Relaxed structures: AgAlSnSe4

In AgAlSnSe4, one Se atom in 20 was replaced by P or Te. All runs used one cell of 35 atoms, in which the atoms and the lattice relaxed.

P substituting for Se in AgAlSnSe4 (I-4), 1 in 20, spin-polarized, relaxed in HSE06:
35
Lattice="-9.0129 3.0056 5.3921 -3.0072 -9.03 5.3946 2.9764 9.0123 5.3491" pbc="T T T"
Al -3.016 -0.008 2.692
Se -1.467 1.41 3.842
Se 1.453 4.568 3.845
Se -4.557 -1.438 3.858
Ag -3.001 3.006 5.343
Ag -3.025 -3.015 5.394
Sn -6.006 0.004 5.38
Sn -0.002 5.989 5.373
Se -4.601 -4.556 6.917
Se -1.447 -1.468 6.893
Se -7.436 -1.435 6.93
Se -4.578 1.486 6.876
Se -7.472 4.549 6.883
Se -1.458 4.551 6.889
Se 1.416 7.473 6.894
Al -6.032 3.017 8.032
Al -0.04 2.996 8.05
Al -6.02 -3.004 8.082
Se -7.562 -4.443 9.234
Se -1.581 1.567 9.216
Se -4.495 4.44 9.234
Se -4.498 10.44 9.208
Se -10.492 -1.577 9.258
Se -4.474 -1.594 9.264
P -7.336 1.628 9.434
Ag -6.118 -0.057 10.732
Ag -0.051 -0.033 10.718
Sn -9.001 2.961 10.732
Sn -3.046 2.988 10.741
Sn -9.036 -3.029 10.759
Ag -6.026 6.003 10.78
Se -4.481 1.494 12.237
Se -7.616 -1.597 12.319
Se -7.627 4.472 12.28
Al -9.048 -0.019 13.442

P substituting for Se in AgAlSnSe4 (I-4), 1 in 20, spin-polarized, relaxed in PBEsol:
35
Lattice="-8.7276 2.9082 5.4111 -2.9191 -8.7623 5.4157 2.8763 8.7369 5.3488" pbc="T T T"
Se -1.398 -1.516 1.605
Al -2.924 -0.003 2.709
Se -1.392 1.466 3.824
Se 1.375 4.338 3.814
Ag -2.925 -2.929 5.409
Sn -5.814 0.006 5.406
Ag -2.905 2.913 5.365
Sn 0.002 5.805 5.393
Se -1.493 -1.379 6.931
Se -4.331 1.408 6.94
Se -7.339 4.446 6.947
Se -1.513 4.444 6.944
Se -4.362 -4.447 6.973
Se -7.307 -1.351 6.995
Se -4.367 7.166 6.981
Al -5.837 -2.914 8.113
Al -5.875 2.892 8.07
Al -0.046 2.884 8.055
Se -7.354 -4.418 9.229
Se -1.576 1.407 9.197
Se -4.345 4.393 9.215
Se -1.571 7.243 9.189
Se -4.325 10.222 9.192
Se -10.132 -1.449 9.252
Se -4.312 -1.45 9.273
P -7.191 1.398 9.329
Ag -0.061 -0.04 10.747
Sn -8.686 2.821 10.718
Sn -8.76 -2.957 10.797
Ag -5.952 -0.049 10.783
Sn -2.957 2.897 10.754
Ag -5.837 5.821 10.806
Se -4.458 1.488 12.299
Se -7.292 4.286 12.328
Al -8.774 -0.02 13.477

P substituting for Se in AgAlSnSe4 (I-4), 1 in 20, spin-polarized, relaxed in r2SCAN:
35
Lattice="-8.9573 2.9862 5.4026 -2.9897 -8.9776 5.4066 2.954 8.9562 5.3517" pbc="T T T"
Al -2.997 -0.009 2.699
Se -1.46 1.425 3.842
Se 1.441 4.518 3.842
Se -4.53 -1.454 3.86
Ag -3.006 -3.001 5.404
Sn -5.967 0.004 5.393
Ag -2.985 2.987 5.352
Sn -0.001 5.949 5.384
Se -4.55 -4.532 6.94
Se -1.461 -1.454 6.909
Se -4.525 1.474 6.897
Se -7.449 4.524 6.904
Se -1.473 4.523 6.907
Se 1.434 7.424 6.915
Se -7.412 -1.423 6.953
Al -6.002 2.991 8.049
Al -5.983 -2.987 8.101
Al -0.043 2.969 8.057
Se -7.517 -4.443 9.242
Se -1.577 1.529 9.223
Se -4.473 4.433 9.242
Se -4.469 10.398 9.213
Se -10.426 -1.551 9.268
Se -4.45 -1.564 9.287
P -7.314 1.578 9.409
Ag -6.102 -0.033 10.744
Ag -0.054 -0.04 10.734
Sn -8.94 2.929 10.736
Sn -8.982 -3.017 10.779
Sn -3.029 2.968 10.754
Ag -5.99 5.967 10.8
Se -7.549 -1.592 12.346
Se -4.482 1.483 12.259
Se -7.561 4.436 12.299
Al -8.997 -0.02 13.464

Te substituting for Se in AgAlSnSe4 (I-4), 1 in 20, relaxed in HSE06:
35
Lattice="-9.0973 3.0269 5.4126 -3.0209 -9.0306 5.4043 2.989 9.0223 5.3733" pbc="T T T"
Al -3.023 0.017 2.707
Se -4.564 -1.425 3.862
Se -1.504 1.443 3.898
Se 1.45 4.581 3.877
Ag -3.036 -2.991 5.425
Sn -6.039 0.006 5.368
Ag -3.05 3.064 5.359
Sn -0.032 6.013 5.381
Sn -0.076 0.002 5.451
Se -4.623 -4.545 6.936
Se -7.465 -1.485 6.872
Se -4.585 1.471 6.87
Se -7.471 4.552 6.894
Se -1.465 4.565 6.914
Se 1.384 7.507 6.884
Se -1.497 -1.458 6.994
Al -6.006 3.023 8.024
Al -6.057 -3.002 8.092
Al -0.04 3.032 8.097
Te -7.707 1.423 9.204
Se -7.628 -4.396 9.262
Se -4.528 -1.585 9.281
Se -10.584 -1.531 9.299
Se -1.573 1.597 9.271
Se -4.524 4.445 9.27
Se -4.552 10.462 9.26
Sn -9.097 -2.971 10.791
Sn -3.059 3.009 10.788
Ag -6.128 5.978 10.784
Ag -6.037 -0.047 10.866
Se -4.484 1.553 12.325
Se -7.698 -1.537 12.367
Se -7.718 4.507 12.353
Al -9.138 0.011 13.518
Ag -9.124 3.016 16.18

Te substituting for Se in AgAlSnSe4 (I-4), 1 in 20, relaxed in PBEsol:
35
Lattice="-8.8296 2.9427 5.4216 -2.9291 -8.7683 5.4119 2.9035 8.7643 5.3906" pbc="T T T"
Al -2.928 0.02 2.713
Se -4.452 -1.475 3.842
Se 1.377 4.352 3.847
Se -1.423 1.504 3.869
Ag -2.94 -2.897 5.436
Sn -5.857 0.014 5.381
Ag -2.959 2.977 5.377
Sn -0.03 5.841 5.391
Sn -0.067 0.013 5.461
Se -7.337 -1.419 6.913
Se -4.353 1.403 6.925
Se -7.349 4.454 6.944
Se 1.443 7.26 6.934
Se -4.386 -4.444 6.977
Se -1.541 -1.381 7.038
Se -1.519 4.468 6.963
Se -4.443 7.244 7.016
Al -5.828 2.946 8.045
Al -5.874 -2.921 8.107
Al -0.041 2.95 8.118
Se -7.433 -4.364 9.249
Te -7.511 1.291 9.195
Se -4.387 10.262 9.249
Se -10.246 -1.384 9.283
Se -4.365 -1.444 9.263
Se -1.558 1.456 9.257
Se -4.356 4.422 9.258
Sn -8.828 -2.878 10.81
Sn -2.968 2.926 10.812
Ag -5.947 5.81 10.802
Ag -5.854 -0.052 10.891
Se -4.445 1.539 12.386
Se -7.391 4.362 12.414
Al -8.864 0.018 13.541
Ag -8.85 2.938 16.21

Te substituting for Se in AgAlSnSe4 (I-4), 1 in 20, relaxed in r2SCAN:
35
Lattice="-9.0458 3.0125 5.4185 -3.0028 -8.9815 5.4084 2.9734 8.9761 5.3833" pbc="T T T"
Al -3.004 0.02 2.71
Se -4.535 -1.437 3.86
Se -1.488 1.459 3.894
Se 1.439 4.534 3.876
Ag -3.014 -2.971 5.432
Sn -6.003 0.007 5.374
Ag -3.031 3.05 5.363
Sn -0.035 5.983 5.387
Sn -0.073 0.006 5.461
Se -4.572 -4.522 6.949
Se -7.445 -1.484 6.875
Se -4.535 1.463 6.885
Se -7.451 4.532 6.91
Se -1.481 4.545 6.93
Se 1.396 7.47 6.894
Se -1.509 -1.447 7.012
Al -5.968 3.013 8.034
Al -6.023 -2.987 8.098
Al -0.041 3.021 8.11
Te -7.66 1.396 9.216
Se -7.588 -4.392 9.265
Se -4.505 -1.553 9.284
Se -10.523 -1.496 9.301
Se -1.567 1.57 9.277
Se -4.491 4.448 9.273
Se -4.523 10.431 9.267
Sn -9.045 -2.95 10.802
Sn -3.04 2.997 10.803
Ag -6.098 5.94 10.793
Ag -5.998 -0.046 10.888
Se -7.632 -1.531 12.392
Se -4.479 1.553 12.353
Se -7.652 4.488 12.381
Al -9.085 0.014 13.535
Ag -9.068 3.006 16.196
